Tetragonal TbMn9Si4 from first principles

The starting structure is that of YCo9Si4 (I4/mcm), with Y replaced by Tb, and Co replaced by Mn.

VASP relaxed the atoms and the lattice in PBE, with PBE PAW potentials (Si, Mn_pv, Tb_3), a 520 eV cutoff, Gaussian smearing of 0.1 eV and 5×5×5 k-points along the computed cell's own vectors. The spins are collinear and spin–orbit coupling is left out, so no moment has an orbital part. An atom's moment is the part within a sphere round it, so the atoms' moments needn't add up to the cell's. In a test, such moments on V to Ni lay typically 0.2 to 0.4 μB from measured ordered moments. In a test, a search of spin orders like the one below ended with antiparallel spins for three in four known antiferromagnets, and with parallel ones for seven in eight ferromagnets.

Computing times, on virtual CPUs of a shared Intel Xeon server
Method | k-points | Work | Runs | Total CPU time
PBE (VASP) | 5×5×5 | 1 cell of 28 atoms, relaxed | 4 | 13 h
A total includes any relaxation, mostly from another method's geometry, and further runs for band edges, spin states, other properties or references, whose cells and meshes can differ.

The 4f electrons of Tb are frozen in the core, as in Tb³⁺, so no computed moment includes theirs. By Hund's rules the free ion has 9 μB, from spin and orbit together, and a crystal's field can lower that. The PBE formation energy is against the pure elements, each relaxed by the same method, and has no fitted corrections. In a test on known compounds, such values lay typically 0.05 eV per atom from measured enthalpies, and over 0.18 in one case of ten. It doesn't show whether the crystal is stable against other compounds.

The crystal is tetragonal (I4/mcm). Its 28-atom cell in POSCAR format:
TbMn9Si4
1.0
-3.9115 3.9115 5.8101
3.9115 -3.9115 5.8101
3.9115 3.9115 -5.8101
Si Mn Tb
8 18 2
Direct
0.0538 0.5538 0.8527
0.7011 0.2011 0.1473
0.5538 0.7011 0.5
0.2011 0.0538 0.5
0.9462 0.4462 0.1473
0.2989 0.7989 0.8527
0.4462 0.2989 0.5
0.7989 0.9462 0.5
0.0577 0.1901 0.2478
0.9423 0.8099 0.7522
0.5577 0.3099 0.8677
0.4423 0.6901 0.1323
0.8099 0.0577 0.8677
0.1901 0.9423 0.1323
0.6901 0.5577 0.2478
0.3099 0.4423 0.7522
0.4431 0.9431 0.7388
0.2042 0.7042 0.2612
0.9431 0.2042 0.5
0.7042 0.4431 0.5
0.5569 0.0569 0.2612
0.7958 0.2958 0.7388
0.0569 0.7958 0.5
0.2958 0.5569 0.5
0 0.5 0.5
0.5 0 0.5
0.75 0.75 0
0.25 0.25 0

Spin moments in μB, without the 4f electrons of Tb, in the same order of atoms:
PBE: −0.04 −0.04 −0.04 −0.04 −0.04 −0.04 −0.04 −0.04 −0.10 −0.10 −0.10 −0.10 −0.10 −0.10 −0.10 −0.10 1.44 1.44 1.44 1.44 1.44 1.44 1.44 1.44 1.27 1.27 −0.11 −0.11

Net spin moment of the 28-atom cell, without the 4f electrons of Tb: PBE gives 12.82 μB
Formation energy: PBE gives −0.382 eV/atom
Volume: PBE gives 12.70 Å³ per atom

In PBE the state given has parallel spins, and no gap or one of under 0.1 eV. Its spins started with sizes of 4 μB on Mn. The crystal was first relaxed from a start with parallel spins, and two other patterns of signs were then tried at that geometry. The first state is the one given. The nearest other had antiparallel spins that don't cancel, with a net moment of 10.27 μB for this cell, and lay 5 meV per atom of Mn above it. So small a difference leaves the true order open. The relaxation kept the symmetry of the atoms and their starting spins. Any distortions of under 0.02 Å were then averaged out.